Orthorhombic CuNi3Sn2 from first principles

The starting structure is that of CuAuSn (I4/mmm), with Au replaced by Ni and half of the Cu replaced by Ni in one ordered arrangement.

The geometry is from PBE (VASP, 500 eV cutoff) under symmetry constraints. Values from the machine-learned potential MACE-MPA-0 follow a separate relaxation.

Computing times, on virtual CPUs of a shared server
Method | k-points | One run
PBE (VASP) | 10×10×10 | 2.4 min on 2 CPUs
MACE-MPA-0 | n/a | under 1 s on 1 CPU
One run is the wall time to compute the 6-atom cell from scratch, at fixed geometry with those k-points, plus any analysis of its bands, orbitals and charges, which differs between methods.

The density of states is a broadened average over interpolated bands, and can be 20% or more from the value at the Fermi level itself. The properties listed below are for a state with no moment on Ni.

The crystal is orthorhombic (Immm). Its primitive cell in JSON:
{"lattice_angstrom": [[-3.879, 0.0, 0.0], [0.0, 3.6085, 0.0], [1.9395, -1.8043, -6.3825]], "species": ["Ni", "Ni", "Ni", "Cu", "Sn", "Sn"], "fractional": [[0.5, 0.0, 0.0], [0.132, 0.132, 0.264], [0.868, 0.868, 0.736], [0.0, 0.5, 0.0], [0.3375, 0.3375, 0.675], [0.6625, 0.6625, 0.325]]}

Method | Formation energy (eV/atom) | Volume per atom (Å³) | Bulk modulus (GPa) | Density of states at E_F (states/eV per atom)
PBE | −0.121 | 14.89 | n/a | 0.62
MACE-MPA-0 | −0.137 | 14.90 | 118 | n/a

It has no band gap in PBE, and the states at the Fermi level are mainly Ni d.

At 0 K, MACE-MPA-0 finds no imaginary vibration in a supercell of 48 atoms.